Crystal record: K2Mg3SiP4 (C222)

The starting structure is a calculated one, made by putting other elements into a structure from the Materials Project or the Crystallography Open Database and relaxing it with the learned potential PET-OMat.

How was it computed?
r2SCAN: meta-GGA DFT (VASP), gave the structure
HSE06: hybrid DFT (VASP), at the r2SCAN geometry

Computing times, on virtual CPUs of a shared Intel Xeon server
Method | k-points | One run
r2SCAN (VASP) | 5×5×4 | not given
SCAN (VASP) | 5×5×4 | not given
TASK (GPAW) | 5×5×4 | 7 min on 2 CPUs
Hartree-Fock (VASP) | 3×3×3 | not given
HSE06 (VASP) | 3×3×3 | not given
One run is the wall time to compute the 10-atom cell from scratch, at fixed geometry with those k-points, plus any analysis of its bands, orbitals and charges, which differs between methods.

The formation energy's elemental references include orthorhombic P. For the thermal conductivity, force constants were fitted to randomly displaced supercells, with k-meshes of their own, for the phonons' Boltzmann equation with three-phonon, four-phonon and isotope scattering. The crystal is perfect, ordered and at its 0 K volume, and conduction and scattering by electrons are left out. With r2SCAN or PBEsol, half of about 90 measured crystals came within a fifth and nine in ten within a factor of 2, not counting the softest and most anharmonic, for which no value is given. Heat that tunnels between modes is added, by Wigner's formula. Where no program gave Born charges under r2SCAN, PBEsol's were used, which in eleven tests changed a value by up to 4%. Where vibrations are sensitive to thermal motion, as here, PBEsol has typically come out a sixth too low. A learned potential lacks long-range dipole forces, and is typically 10 to 25% from DFT.

Where are the atoms?
data_K2Mg3SiP4
_symmetry_space_group_name_H-M 'C222'
_symmetry_Int_Tables_number 21
_cell_length_a 5.899
_cell_length_b 13.874
_cell_length_c 5.91
_cell_angle_alpha 90
_cell_angle_beta 90
_cell_angle_gamma 90
loop_
_atom_site_label
_atom_site_fract_x
_atom_site_fract_y
_atom_site_fract_z
Mg1 0 0 0
Mg2 0 0.5 0
Mg3 0 0.5 0.5
Si1 0 0 0.5
P1 0.2241 0.0987 0.7244
K1 0.25 0.25 0.2647

What is known of its stability?
At 0 K, r2SCAN finds no imaginary vibration at the zone centre.

What does the calculation predict?
Property | r2SCAN | HSE06
Band gap (eV) | 1.59 | 1.99
Formation energy (eV/atom) | −0.688 | n/a
Volume per atom (Å³) | 24.18 | n/a
Mean lattice thermal conductivity at 300 K (W/(m K)) | 2.05 | n/a

In r2SCAN the gap is indirect; the valence edge is mainly P p. Hartree-Fock typically makes a semiconductor's gap 5.9 eV too wide. Hartree-Fock in the program VASP disagrees on the band gap, giving 7.38 eV.